Relaxed structures: GeSi3

One point defect at a time was put into GeSi3: Si vacancy (next to 4 Si); Si-on-Ge antisite; F interstitial. The perfect cell has 24 atoms. Its lattice was held, and the atoms relaxed.

GeSi3 (C2), relaxed in PBEsol (VASP):
{"group": "C2", "cell": {"a": 7.751, "b": 6.713, "c": 7.749, "beta": 119.99}, "sites": [["Ge", "4c", 0.0905, 0.8219, 0.9069], ["Si", "4c", 0.085, 0.1824, 0.9085], ["Si", "4c", 0.0903, 0.3207, 0.412], ["Si", "4c", 0.0919, 0.6749, 0.4151]]}

A neutral Si vacancy (next to 4 Si) in GeSi3 (C2), 24-atom cell, relaxed in PBEsol (VASP):
23
Lattice="-3.8705 0 6.7137 7.7506 0 -0.003 -3.8753 10.0698 0.0015" pbc="T T T"
Si 2.908 4.726 0.502
Ge -0.901 5.477 0.534
Si -1.027 7.947 0.503
Ge 2.658 8.844 0.647
Ge 2.708 2.252 0.744
Si 6.668 1.192 0.769
Si -0.784 8.868 2.634
Si -0.751 4.399 2.734
Si 3.074 5.628 2.675
Si 2.86 1.122 2.913
Si -4.683 8.027 2.893
Si -0.867 1.933 2.989
Si -2.898 4.534 3.796
Si 0.999 5.492 3.892
Si 0.894 7.895 3.936
Si -3.035 2.143 4.034
Si 0.841 0.636 4.223
Si -3.001 8.338 5.726
Ge -2.708 5.761 5.862
Si 1.109 4.538 6.044
Ge -6.822 8.872 6.133
Si -2.95 1.263 6.212
Ge 0.991 2.082 6.207

A neutral Si-on-Ge antisite in GeSi3 (C2), 24-atom cell, relaxed in PBEsol (VASP):
24
Lattice="-3.8705 0 6.7137 7.7506 0 -0.003 -3.8753 10.0698 0.0015" pbc="T T T"
Si 6.739 1.231 0.613
Si 2.821 2.163 0.62
Si 2.847 4.542 0.625
Ge -1.073 5.517 0.626
Si -1.003 7.937 0.608
Ge 2.827 8.877 0.617
Si 2.976 1.19 2.756
Si -0.897 2.154 2.77
Si -0.901 4.536 2.792
Si 2.968 5.501 2.768
Si 2.989 7.881 2.775
Si -0.886 8.877 2.755
Si 0.899 1.169 3.923
Si -2.98 2.154 3.948
Si -2.984 4.53 3.93
Si 0.91 7.903 3.922
Si -2.966 8.857 3.942
Si 0.889 5.52 3.957
Si -2.836 1.249 6.116
Ge 1.04 2.149 6.099
Si 1.002 4.576 6.105
Ge -2.814 5.504 6.096
Si -2.843 7.927 6.096
Ge -6.666 8.894 6.087

A neutral F interstitial in GeSi3 (C2), 24-atom cell, spin-polarized, relaxed in PBEsol (VASP):
25
Lattice="-3.8705 0 6.7137 7.7506 0 -0.003 -3.8753 10.0698 0.0015" pbc="T T T"
Ge 3.026 1.997 0.481
Si 6.807 1.25 0.588
Ge -1.168 5.539 0.591
Si -1.067 7.935 0.6
Ge 2.786 8.906 0.591
Si 2.479 4.324 0.795
F 1.065 3.604 1.53
Si 3.014 1.134 2.708
Si -0.929 2.197 2.744
Si 2.959 7.883 2.746
Si -0.931 4.555 2.759
Si 2.95 5.513 2.772
Si -0.913 8.845 2.759
Si 0.914 1.202 3.814
Si -2.998 2.154 3.929
Si -3.015 4.538 3.911
Si 0.872 7.855 3.896
Si -3.011 8.894 3.918
Si 0.856 5.506 3.967
Ge 1.237 2.221 5.947
Ge -2.838 5.554 6.046
Ge -6.71 8.869 6.035
Si -2.789 1.195 6.061
Si 0.855 4.597 6.129
Si -2.898 7.961 6.073
